RbCs4F3Br2 (P4/mmm)

RbCs4F3Br2 was built from RbK4Cl3Br2 (P4/mmm; itself made from KCl by substitution) by replacing K by Cs, then replacing Cl by F.

Structure relaxed by PBE in the program Quantum ESPRESSO. Also run on that structure: the hybrid HSE06@PBE (GPAW) and r2SCAN (VASP). Relaxed separately: the machine-learned potential PET-MAD-S 1.6+D3(BJ).

Computing times, on virtual CPUs of a shared server
Method | k-points | One run
PBE (Quantum ESPRESSO) | 6×6×1 | 2.4 min on 6 CPUs
r2SCAN (VASP) | 6×6×1 | not given
HSE06@PBE (GPAW) | 4×4×1 | not given
PET-MAD-S 1.6+D3(BJ) | n/a | under 1 s on 1 CPU
One run is the wall time to compute the 10-atom cell from scratch, at fixed geometry with those k-points, plus any analysis of its bands, orbitals and charges, which differs between methods.

A machine-learned potential finds that this structure, once disturbed, distorts and gains at least 90 meV per atom. The formation energy's elemental references include the Br2 molecule.

Band gap (eV): PBE gives 4.04, HSE06@PBE gives 5.17, r2SCAN gives 4.72
Formation energy (eV/atom): PBE gives −2.206, PET-MAD-S 1.6+D3(BJ) gives −2.531
Volume per atom (Å³): PBE gives 30.88, PET-MAD-S 1.6+D3(BJ) gives 28.62
Highest TO phonon at Γ (cm⁻¹): PET-MAD-S 1.6+D3(BJ) gives 210

In PBE the gap is indirect; the valence edge is mainly Br p; the conduction edge is mainly Cs s and Rb s.

At 0 K, local-orbital PBEsol in the program SIESTA finds it unstable, with imaginary vibration at the zone centre (down to 74i cm⁻¹).

The crystal is tetragonal (P4/mmm). Its primitive cell in extended XYZ format, in Å:
10
Lattice="3.9114 0 0 0 3.9114 0 0 0 20.1835" pbc="T T T"
F 1.956 1.956 18.418
F 1.956 1.956 1.766
F 1.956 1.956 10.092
Cs 0 0 11.921
Cs 0 0 16.619
Cs 0 0 3.565
Cs 0 0 8.263
Br 1.956 1.956 14.269
Br 1.956 1.956 5.915
Rb 0 0 0